Relaxed structures: Sr2Cu2CoO2S2

In Sr2Cu2CoO2S2, one Cu atom in 8 was replaced by Ni or Zn. All runs used one cell of 36 atoms, in which the atoms and the lattice relaxed.

Ni substituting for Cu in Sr2Cu2CoO2S2 (I4/mmm), 1 in 8, spin-polarized, relaxed in PBEsol:
36
Lattice="-0.0001 -7.614 0.0001 7.614 0.0001 -0.0001 -1.9037 -1.9037 9.242" pbc="T T T"
Co 3.807 -7.614 0.011
O 3.806 -5.713 0.001
Co 3.807 -3.807 0
O 3.806 -1.901 0.004
Co -0.001 0.001 0
O 1.901 0 0.002
O 5.713 0 0.003
Sr 1.903 -5.71 1.737
Sr 5.71 -5.711 1.736
Sr 1.903 -1.904 1.731
Sr 5.711 -1.903 1.729
S 0.001 -7.608 3.217
S 3.806 -7.579 3.248
S 0.001 -3.814 3.214
S 3.807 -3.843 3.242
Cu 1.898 -7.618 4.624
Cu 5.715 -7.619 4.621
Ni 3.804 -5.708 4.621
Cu 1.899 -3.803 4.621
Cu 5.715 -3.802 4.618
Cu 0 -1.903 4.621
Cu 3.808 -1.905 4.568
Cu 0.001 -5.711 4.674
S 1.939 -5.71 6
S 5.675 -5.71 5.994
S 1.91 -1.905 6.028
S 5.704 -1.905 6.025
Sr 0 -7.615 7.513
Sr 3.807 -7.614 7.506
Sr 0 -3.806 7.511
Sr 3.806 -3.807 7.505
O -1.903 -7.616 9.239
O -0.003 -5.71 9.238
O 3.809 -5.71 9.241
Co 5.71 -5.711 9.231
O -1.903 -3.805 9.24

Zn substituting for Cu in Sr2Cu2CoO2S2 (I4/mmm), 1 in 8, spin-polarized, relaxed in PBEsol:
36
Lattice="0 -7.6228 -0.0006 7.6228 0 0.0006 -1.905 -1.905 9.4395" pbc="T T T"
O 1.906 -7.623 0.008
Co 3.81 -7.624 0.014
O 5.717 -7.623 0.022
Co 3.81 -3.81 0
O 5.717 -3.811 0.002
O 3.811 -1.906 0.01
Co 0.001 -0.001 0
Sr 1.887 -5.714 1.688
Sr 5.737 -5.714 1.697
Sr 1.89 -1.908 1.707
Sr 5.733 -1.908 1.716
S 0 -7.626 3.271
S 3.81 -7.624 3.323
S 0 -3.809 3.271
S 3.81 -3.812 3.321
Cu 1.847 -7.678 4.719
Cu 5.774 -7.679 4.72
Cu 0.004 -5.718 4.683
Zn 3.813 -5.718 4.72
Cu 1.848 -3.753 4.72
Cu 5.773 -3.752 4.721
Cu 0 -1.906 4.72
Cu 3.813 -1.909 4.756
S 1.907 -5.715 6.118
S 5.719 -5.715 6.116
S 1.904 -1.905 6.168
S 5.721 -1.905 6.169
Sr 0.003 -7.638 7.724
Sr 3.809 -7.642 7.743
Sr 0.003 -3.795 7.732
Sr 3.809 -3.792 7.752
O 1.906 -7.622 9.438
O 5.718 -7.622 9.417
O 0.001 -5.716 9.43
Co 5.719 -5.715 9.426
O 5.718 -3.811 9.431

Zn substituting for Cu in Sr2Cu2CoO2S2 (I4/mmm), 1 in 8, spin-polarized, relaxed in r2SCAN (doubtful: the cells may be in different spin or electronic states, so their differences needn't come from the stated change):
36
Lattice="0.0004 -7.779 -0.0096 7.779 -0.0004 0.0096 -1.9328 -1.9328 9.4292" pbc="T T T"
Co 3.889 -7.779 0.014
O 5.828 -7.758 0.018
O 3.873 -5.897 0
Co 3.887 -3.887 0
O 3.905 -1.881 0.03
Co 0.001 -0.001 0
O 1.951 -0.021 0.006
Sr 1.927 -5.828 1.646
Sr 5.822 -5.805 1.673
Sr 1.955 -1.98 1.683
Sr 5.872 -1.926 1.702
S 0.001 -7.779 3.226
S 0.001 -3.881 3.278
S 3.903 -3.884 3.345
S 3.898 -7.761 3.351
Cu 1.858 -7.856 4.685
Cu 5.933 -7.865 4.715
Cu 0.005 -5.84 4.653
Zn 3.89 -5.823 4.715
Cu 1.877 -3.81 4.715
Cu 5.924 -3.791 4.744
Cu 0.012 -1.944 4.715
Cu 3.907 -1.938 4.776
S 1.951 -5.835 6.084
S 5.828 -5.831 6.078
S 1.948 -1.934 6.151
S 5.846 -1.934 6.203
Sr -0.007 -7.805 7.728
Sr 0.047 -3.887 7.746
Sr 3.872 -7.754 7.756
Sr 3.896 -3.86 7.783
O 5.825 -7.761 9.411
O -0.051 -5.838 9.399
O 3.964 -5.806 9.429
Co 5.847 -5.821 9.415
O -1.911 -3.884 9.423
